Relaxed structures: ZrO2

Shear strain was applied to ZrO2 between [001] and [100]. The strain is the decrease of the right angle between them, in hundredths of a radian. Only the atoms relaxed in the strained cells.

ZrO2 (P42/nmc), +1.5% shear strain between [001] and [100], relaxed in PBE (VASP):
{"group": "P2_1/m", "cell": {"a": 3.623, "b": 3.623, "c": 5.28, "beta": 90.86}, "sites": [["O", "2e", 0.2488, 0.75, 0.0567], ["O", "2e", 0.2505, 0.75, 0.5565], ["Zr", "2e", 0.244, 0.25, 0.2501]]}

ZrO2 (P42/nmc), +3% shear strain between [001] and [100], relaxed in PBE (VASP):
{"group": "P2_1/m", "cell": {"a": 3.623, "b": 3.623, "c": 5.281, "beta": 91.72}, "sites": [["O", "2e", 0.2477, 0.75, 0.0572], ["O", "2e", 0.251, 0.75, 0.5565], ["Zr", "2e", 0.2379, 0.25, 0.2504]]}

ZrO2 (P42/nmc), +4.5% shear strain between [001] and [100], relaxed in PBE (VASP):
{"group": "P2_1/m", "cell": {"a": 3.624, "b": 3.623, "c": 5.282, "beta": 92.58}, "sites": [["O", "2e", 0.2466, 0.75, 0.058], ["O", "2e", 0.2515, 0.75, 0.5565], ["Zr", "2e", 0.232, 0.25, 0.2509]]}
